Relaxed structures: NaAgSe

In NaAgSe, every Ag atom was replaced by Li, K or Au. Each began in the structure of NaAgSe, and the atoms and the lattice relaxed within its symmetry.

NaAgSe (P4/nmm), relaxed in PBEsol (GPAW):
{"group": "P4/nmm", "origin": 2, "cell": {"a": 4.588, "c": 6.487}, "sites": [["Ag", "2a", 0.25, 0.75, 0], ["Na", "2b", 0.25, 0.75, 0.5], ["Se", "2c", 0.25, 0.25, 0.2324]]}

NaAgSe (P4/nmm), relaxed in rev-vdW-DF2 (VASP):
{"group": "P4/nmm", "origin": 2, "cell": {"a": 4.637, "c": 6.52}, "sites": [["Ag", "2a", 0.25, 0.75, 0], ["Na", "2b", 0.25, 0.75, 0.5], ["Se", "2c", 0.25, 0.25, 0.2376]]}

NaAgSe (P4/nmm), relaxed in r2SCAN (GPAW):
{"group": "P4/nmm", "origin": 2, "cell": {"a": 4.637, "c": 6.552}, "sites": [["Ag", "2a", 0.25, 0.75, 0], ["Na", "2b", 0.25, 0.75, 0.5], ["Se", "2c", 0.25, 0.25, 0.2389]]}

NaAgSe (P4/nmm), relaxed in LDA (SIESTA):
{"group": "P4/nmm", "origin": 2, "cell": {"a": 4.524, "c": 6.43}, "sites": [["Ag", "2a", 0.25, 0.75, 0], ["Na", "2b", 0.25, 0.75, 0.5], ["Se", "2c", 0.25, 0.25, 0.238]]}

NaLiSe (P4/nmm), relaxed in LDA (SIESTA):
{"group": "P4/nmm", "origin": 2, "cell": {"a": 4.446, "c": 6.291}, "sites": [["Li", "2a", 0.25, 0.75, 0], ["Na", "2b", 0.25, 0.75, 0.5], ["Se", "2c", 0.25, 0.25, 0.2181]]}

KNaSe (P4/nmm), relaxed in r2SCAN (GPAW):
{"group": "P4/nmm", "origin": 2, "cell": {"a": 5.1, "c": 7.249}, "sites": [["K", "2a", 0.25, 0.75, 0], ["Na", "2b", 0.25, 0.75, 0.5], ["Se", "2c", 0.25, 0.25, 0.2811]]}

KNaSe (P4/nmm), relaxed in LDA (SIESTA):
{"group": "P4/nmm", "origin": 2, "cell": {"a": 4.989, "c": 7.066}, "sites": [["K", "2a", 0.25, 0.75, 0], ["Na", "2b", 0.25, 0.75, 0.5], ["Se", "2c", 0.25, 0.25, 0.2799]]}

NaAuSe (P4/nmm), unstable to distortion according to a learned potential, relaxed in PBEsol (GPAW):
{"group": "P4/nmm", "origin": 2, "cell": {"a": 4.653, "c": 6.326}, "sites": [["Au", "2a", 0.25, 0.75, 0], ["Na", "2b", 0.25, 0.75, 0.5], ["Se", "2c", 0.25, 0.25, 0.2276]]}

NaAuSe (P4/nmm), unstable to distortion according to a learned potential, relaxed in rev-vdW-DF2 (VASP):
{"group": "P4/nmm", "origin": 2, "cell": {"a": 4.704, "c": 6.322}, "sites": [["Au", "2a", 0.25, 0.75, 0], ["Na", "2b", 0.25, 0.75, 0.5], ["Se", "2c", 0.25, 0.25, 0.2321]]}

NaAuSe (P4/nmm), unstable to distortion according to a learned potential, relaxed in LDA (SIESTA):
{"group": "P4/nmm", "origin": 2, "cell": {"a": 4.575, "c": 6.281}, "sites": [["Au", "2a", 0.25, 0.75, 0], ["Na", "2b", 0.25, 0.75, 0.5], ["Se", "2c", 0.25, 0.25, 0.2374]]}

KNaSe (P4/nmm), held on the lattice of NaAgSe, relaxed in PBEsol (GPAW):
{"group": "P4/nmm", "origin": 2, "cell": {"a": 4.587, "c": 6.487}, "sites": [["K", "2a", 0.25, 0.75, 0], ["Na", "2b", 0.25, 0.75, 0.5], ["Se", "2c", 0.25, 0.25, 0.2861]]}

KNaSe (P4/nmm), held on the lattice of NaAgSe, relaxed in LDA (SIESTA):
{"group": "P4/nmm", "origin": 2, "cell": {"a": 4.527, "c": 6.421}, "sites": [["K", "2a", 0.25, 0.75, 0], ["Na", "2b", 0.25, 0.75, 0.5], ["Se", "2c", 0.25, 0.25, 0.2873]]}
